Relaxed structures: PtGaGe

In PtGaGe, one Pt atom in 8 was replaced by Cu or Au. All runs used one cell of 24 atoms, in which the atoms and the lattice relaxed.

PtGaGe (F-43m), relaxed in PBEsol (our DFT code):
{"group": "F-43m", "cell": {"a": 5.954}, "sites": [["Ga", "4d", 0.25, 0.25, 0.75], ["Ge", "4c", 0.25, 0.25, 0.25], ["Pt", "4a", 0, 0, 0]]}

PtGaGe (F-43m), relaxed in BEEF-vdW (VASP):
{"group": "F-43m", "cell": {"a": 6.083}, "sites": [["Ga", "4d", 0.25, 0.25, 0.75], ["Ge", "4c", 0.25, 0.25, 0.25], ["Pt", "4a", 0, 0, 0]]}

PtGaGe (F-43m), relaxed in r2SCAN+SOC (our DFT code):
{"group": "F-43m", "cell": {"a": 5.961}, "sites": [["Ga", "4d", 0.25, 0.25, 0.75], ["Ge", "4c", 0.25, 0.25, 0.25], ["Pt", "4a", 0, 0, 0]]}

PtGaGe (F-43m), relaxed in HSE06 (our DFT code):
{"group": "F-43m", "cell": {"a": 5.968}, "sites": [["Ga", "4d", 0.25, 0.25, 0.75], ["Ge", "4c", 0.25, 0.25, 0.25], ["Pt", "4a", 0, 0, 0]]}

Cu substituting for Pt in PtGaGe (F-43m), 1 in 8, relaxed in r2SCAN (our DFT code):
{"group": "F-43m", "cell": {"a": 11.888}, "sites": [["Cu", "4a", 0, 0, 0], ["Ga", "16e", 0.1236, 0.1236, 0.1236], ["Ga", "16e", 0.1251, 0.1251, 0.6251], ["Ge", "16e", 0.1223, 0.1223, 0.8777], ["Ge", "16e", 0.1245, 0.1245, 0.3755], ["Pt", "4b", 0, 0, 0.5], ["Pt", "24g", 0, 0.25, 0.75]]}

Cu substituting for Pt in PtGaGe (F-43m), 1 in 8, relaxed in PBEsol (our DFT code):
{"group": "F-43m", "cell": {"a": 11.861}, "sites": [["Cu", "4a", 0, 0, 0], ["Ga", "16e", 0.1235, 0.1235, 0.1235], ["Ga", "16e", 0.1252, 0.1252, 0.6252], ["Ge", "16e", 0.1224, 0.1224, 0.8776], ["Ge", "16e", 0.1246, 0.1246, 0.3754], ["Pt", "4b", 0, 0, 0.5], ["Pt", "24g", 0, 0.25, 0.25]]}

Cu substituting for Pt in PtGaGe (F-43m), 1 in 8, relaxed in BEEF-vdW (VASP):
{"group": "F-43m", "cell": {"a": 12.131}, "sites": [["Cu", "4a", 0, 0, 0], ["Ga", "16e", 0.1242, 0.1242, 0.1242], ["Ga", "16e", 0.1252, 0.1252, 0.6252], ["Ge", "16e", 0.1227, 0.1227, 0.8773], ["Ge", "16e", 0.1246, 0.1246, 0.3754], ["Pt", "4b", 0, 0, 0.5], ["Pt", "24g", 0.0002, 0.25, 0.75]]}

Cu substituting for Pt in PtGaGe (F-43m), 1 in 8, relaxed in r2SCAN+SOC (our DFT code):
{"group": "F-43m", "cell": {"a": 11.876}, "sites": [["Cu", "4a", 0, 0, 0], ["Ga", "16e", 0.1237, 0.1237, 0.1237], ["Ga", "16e", 0.1252, 0.1252, 0.6252], ["Ge", "16e", 0.1224, 0.1224, 0.8776], ["Ge", "16e", 0.1245, 0.1245, 0.3755], ["Pt", "4b", 0, 0, 0.5], ["Pt", "24g", 0, 0.25, 0.75]]}

Cu substituting for Pt in PtGaGe (F-43m), 1 in 8, relaxed in HSE06 (our DFT code):
{"group": "F-43m", "cell": {"a": 11.897}, "sites": [["Cu", "4a", 0, 0, 0], ["Ga", "16e", 0.1245, 0.1245, 0.1245], ["Ga", "16e", 0.1251, 0.1251, 0.6251], ["Ge", "16e", 0.1232, 0.1232, 0.8768], ["Ge", "16e", 0.1245, 0.1245, 0.3755], ["Pt", "4b", 0, 0, 0.5], ["Pt", "24g", 0, 0.25, 0.75]]}

Au substituting for Pt in PtGaGe (F-43m), 1 in 8, relaxed in r2SCAN (our DFT code):
{"group": "F-43m", "cell": {"a": 11.972}, "sites": [["Au", "4a", 0, 0, 0], ["Ga", "16e", 0.1246, 0.1246, 0.6246], ["Ga", "16e", 0.1281, 0.1281, 0.1281], ["Ge", "16e", 0.1248, 0.1248, 0.3752], ["Ge", "16e", 0.1281, 0.1281, 0.8719], ["Pt", "4b", 0, 0, 0.5], ["Pt", "24g", 0.0002, 0.25, 0.75]]}

Au substituting for Pt in PtGaGe (F-43m), 1 in 8, relaxed in PBEsol (our DFT code):
{"group": "F-43m", "cell": {"a": 11.945}, "sites": [["Au", "4a", 0, 0, 0], ["Ga", "16e", 0.1246, 0.1246, 0.6246], ["Ga", "16e", 0.1279, 0.1279, 0.1279], ["Ge", "16e", 0.1247, 0.1247, 0.3753], ["Ge", "16e", 0.128, 0.128, 0.872], ["Pt", "4b", 0, 0, 0.5], ["Pt", "24g", 0.0002, 0.25, 0.75]]}

Au substituting for Pt in PtGaGe (F-43m), 1 in 8, relaxed in BEEF-vdW (VASP):
{"group": "F-43m", "cell": {"a": 12.218}, "sites": [["Au", "4a", 0, 0, 0], ["Ga", "16e", 0.1246, 0.1246, 0.6246], ["Ga", "16e", 0.1286, 0.1286, 0.1286], ["Ge", "16e", 0.1247, 0.1247, 0.3753], ["Ge", "16e", 0.1287, 0.1287, 0.8713], ["Pt", "4b", 0, 0, 0.5], ["Pt", "24g", 0.0003, 0.25, 0.75]]}

Au substituting for Pt in PtGaGe (F-43m), 1 in 8, relaxed in r2SCAN+SOC (our DFT code):
{"group": "F-43m", "cell": {"a": 11.957}, "sites": [["Au", "4a", 0, 0, 0], ["Ga", "16e", 0.1246, 0.1246, 0.6246], ["Ga", "16e", 0.128, 0.128, 0.128], ["Ge", "16e", 0.1248, 0.1248, 0.3752], ["Ge", "16e", 0.1281, 0.1281, 0.8719], ["Pt", "4b", 0, 0, 0.5], ["Pt", "24g", 0.0002, 0.25, 0.75]]}

Au substituting for Pt in PtGaGe (F-43m), 1 in 8, relaxed in HSE06 (our DFT code):
{"group": "F-43m", "cell": {"a": 11.971}, "sites": [["Au", "4a", 0, 0, 0], ["Ga", "16e", 0.1246, 0.1246, 0.6246], ["Ga", "16e", 0.1284, 0.1284, 0.1284], ["Ge", "16e", 0.1247, 0.1247, 0.3753], ["Ge", "16e", 0.1283, 0.1283, 0.8717], ["Pt", "4b", 0, 0, 0.5], ["Pt", "24g", 0.0002, 0.25, 0.75]]}
